Computed properties of EuPd4Ag (F-43m)

This crystal was derived from CaPt4Ag (F-43m) by replacing Ca by Eu, then replacing Pt by Pd.

We optimised the atoms and lattice with plane-wave PBEsol in our DFT code, keeping the symmetry. For comparison we relaxed it with the hybrid HSE06 (our DFT code).

Computing times, on virtual CPUs of a shared AMD EPYC server
Method | k-points | One run
PBEsol (our DFT code) | 8×8×8 | 47 s on 1 CPU
r2SCAN (VASP) | 8×8×8 | not given
HSE12s (our DFT code) | 7×7×7 | 52 s on 12 CPUs
HSE06 (our DFT code) | 7×7×7 | 48 s on 12 CPUs
One run is the wall time to compute the 6-atom cell from scratch, at fixed geometry with those k-points, plus any analysis of its bands, orbitals and charges, which differs between methods.

PBEsol: Without U the 4f levels lie too near the Fermi level. HSE06: An open 4f shell can settle in one of several states, which need not be the lowest. HSE06 tends to make a metal's bands too wide and its moments too large, so a GGA is often nearer to measurement. Bulk EuPd4Ag was computed with parallel spins. At its relaxed geometry under PBEsol, the lower of two antiparallel starts ends within 15 meV per magnetic atom, so the true order is left open.

The crystal is cubic (F-43m). Its primitive cell in extended XYZ format, in Å:
6
Lattice="0 3.7413 3.7413 3.7413 0 3.7413 3.7413 3.7413 0" pbc="T T T"
Eu 0 0 0
Ag 5.612 5.612 5.612
Pd 4.673 2.809 4.673
Pd 4.673 4.673 2.809
Pd 2.809 2.809 2.809
Pd 2.809 4.673 4.673

Formation energy (eV/atom): PBEsol gives −0.405, HSE06 gives −0.448
Spin moment per atom (μB): PBEsol gives 1.13, HSE06 gives 1.09
Volume per atom (Å³): PBEsol gives 17.46, HSE06 gives 18.46
Bulk modulus (GPa): PBEsol gives 133

It has no band gap in PBEsol, and the states at the Fermi level are mainly Eu f and Pd d. It has none in HSE12s or HSE06 either. The machine-learned potential PET-OMat-S disagrees on the bulk modulus, giving 99 GPa.

At 0 K, PBEsol finds no imaginary vibration at the zone centre.